Relaxed structures: Ga5AlN6

In Ga5AlN6, one Ga atom in 10 (site 3 of 3) was replaced by Zn or Ge. All runs used one cell of 24 atoms, in which the atoms and the lattice relaxed.

Zn substituting for Ga (site 3 of 3) in Ga5AlN6 (R3), 1 in 10, relaxed in PBE (VASP):
24
Lattice="0 5.5536 0 0 2.7768 4.8096 10.4476 2.7768 1.6032" pbc="T T T"
N 1.92 2.777 1.603
Zn 5.224 2.777 1.603
N 7.263 2.777 1.603
Ga 10.417 2.777 1.603
N 4.568 6.403 1.564
N 9.82 6.446 1.642
Ga 2.618 6.481 1.596
Ga 7.83 6.476 1.601
Ga 2.618 3.695 3.208
Ga 7.83 3.702 3.21
N 9.82 3.752 3.216
N 1.966 5.554 3.206
Ga 5.204 5.554 3.206
N 7.179 5.554 3.206
Al 10.445 5.554 3.206
N 4.568 3.706 3.292
Ga 2.618 6.484 4.815
Ga 7.83 6.482 4.808
N 9.82 6.462 4.762
N 4.568 6.551 4.764
N 1.938 8.33 4.81
Al 5.224 8.33 4.81
N 7.147 8.33 4.81
Ga 10.445 8.33 4.81

Ge substituting for Ga (site 3 of 3) in Ga5AlN6 (R3), 1 in 10, relaxed in PBE (VASP):
24
Lattice="0 5.5714 0 0 2.7857 4.8249 10.5049 2.7857 1.6083" pbc="T T T"
N 1.91 2.786 1.608
Ge 5.27 2.786 1.608
N 7.206 2.786 1.608
Ga 10.487 2.786 1.608
Ga 2.595 6.513 1.6
N 4.627 6.53 1.55
Ga 7.891 6.477 1.605
N 9.866 6.472 1.648
N 4.627 3.649 3.22
Ga 2.595 3.701 3.209
Ga 7.891 3.723 3.238
N 9.866 3.762 3.221
Ga 0.004 5.571 3.217
N 2.001 5.571 3.217
Ga 5.255 5.571 3.217
N 7.218 5.571 3.217
Al 10.489 5.571 3.217
Ga 2.595 6.5 4.84
Ga 7.891 6.514 4.806
N 9.866 6.479 4.781
N 1.969 8.357 4.825
Al 5.269 8.357 4.825
N 7.175 8.357 4.825
N 4.627 6.535 4.88
